Crystal record: Cu3Au3InSn (Pmm2)

This crystal was derived from Ni3Ag3InSn (Pmm2; itself made from Ag3Sn by substitution) by replacing Ag by Au, then replacing Ni by Cu.

Method
VASP relaxed the cell in PBEsol, with PBE PAW potentials (Cu, In_d, Sn_d, Au), a 500 eV cutoff, Gaussian smearing of 0.1 eV.

Computing times, on virtual CPUs of a shared Intel Xeon server
Method | k-points | One run
PBEsol (VASP) | 12×5×6 | 3 min on 2 CPUs
One run is the wall time to compute the 8-atom cell from scratch, at fixed geometry with those k-points, plus any analysis of its bands, orbitals and charges, which differs between methods.

A machine-learned potential finds that this structure, once disturbed, distorts and gains at least 103 meV per atom. The density of states is a broadened average over interpolated bands, and can be 20% or more from the value at the Fermi level itself.

Structure
data_Cu3Au3InSn
_symmetry_space_group_name_H-M 'Pmm2'
_symmetry_Int_Tables_number 25
_cell_length_a 2.958
_cell_length_b 7.982
_cell_length_c 5.827
_cell_angle_alpha 90
_cell_angle_beta 90
_cell_angle_gamma 90
loop_
_atom_site_label
_atom_site_fract_x
_atom_site_fract_y
_atom_site_fract_z
Cu1 0.5 0.5 0.4486
Cu2 0 0.2599 0.3725
Au1 0 0.5 0.0717
Au2 0.5 0.2827 0.7788
In1 0.5 0 0.496
Sn1 0 0 0.0147

Properties
Formation energy (eV/atom): PBEsol gives 0.100
Volume per atom (Å³): PBEsol gives 17.20
Density of states at E_F (states/eV per atom): PBEsol gives 0.33

It has no band gap in PBEsol. The machine-learned potential MACE-MPA-0 has no result, as its cell changes shape by over a third as it relaxes.

Stability
In PBEsol it is unstable against its elements.